Crystal record: B4Al3NAs6 (R3m)

B4Al3NAs6 was derived from Ga4Al3NAs6 (R3m; itself made from GaAs by substitution) by replacing Ga by B.

Method
Structure relaxed by r2SCAN in the program VASP. Relaxed separately: PBEsol (VASP) and the machine-learned potential PET-OMat-S.

Computing times, on virtual CPUs of a shared Intel Xeon server
Method | k-points | One run
r2SCAN (VASP) | 9×9×9 | 3.4 min on 6 CPUs
PBEsol (VASP) | 9×9×9 | 3.4 min on 2 CPUs
TASK (VASP) | 9×9×9 | 3.3 min on 4 CPUs
HSE06 (VASP) | 5×5×5 | 44 min on 16 CPUs
PET-OMat-S | n/a | under 1 s on 1 CPU
One run is the wall time to compute the 14-atom cell from scratch, at fixed geometry with those k-points, plus any analysis of its bands, orbitals and charges, which differs between methods.

A machine-learned potential finds that this structure, once disturbed, distorts and gains at least 170 meV per atom. The density of states is a broadened average over interpolated bands, and can be 20% or more from the value at the Fermi level itself.

Structure
data_B4Al3NAs6
_symmetry_space_group_name_H-M 'R3m'
_symmetry_Int_Tables_number 160
_cell_length_a 3.579
_cell_length_b 3.579
_cell_length_c 62.347
_cell_angle_alpha 90
_cell_angle_beta 90
_cell_angle_gamma 120
loop_
_atom_site_label
_atom_site_fract_x
_atom_site_fract_y
_atom_site_fract_z
N1 0 0 0.3206
Al1 0 0 0.7114
Al2 0 0 0.856
Al3 0 0 0.5788
B1 0 0 0.9954
B2 0 0 0.4283
B3 0 0 0.1388
B4 0 0 0.2963
As1 0 0 0.0278
As2 0 0 0.7509
As3 0 0 0.4616
As4 0 0 0.172
As5 0 0 0.8944
As6 0 0 0.6178

Properties
Property | r2SCAN | PBEsol | PET-OMat-S
Formation energy (eV/atom) | 0.095 | 0.185 | 0.180
Volume per atom (Å³) | 16.47 | 16.30 | 16.77
Density of states within 0.4 eV of E_F (states/eV per atom) | 0.06 | 0.10 | n/a

It has no band gap in r2SCAN.

Stability
At 0 K, PET-OMat-S finds it unstable, with imaginary vibration at the zone centre (down to 288i cm⁻¹). In r2SCAN it is unstable against its elements.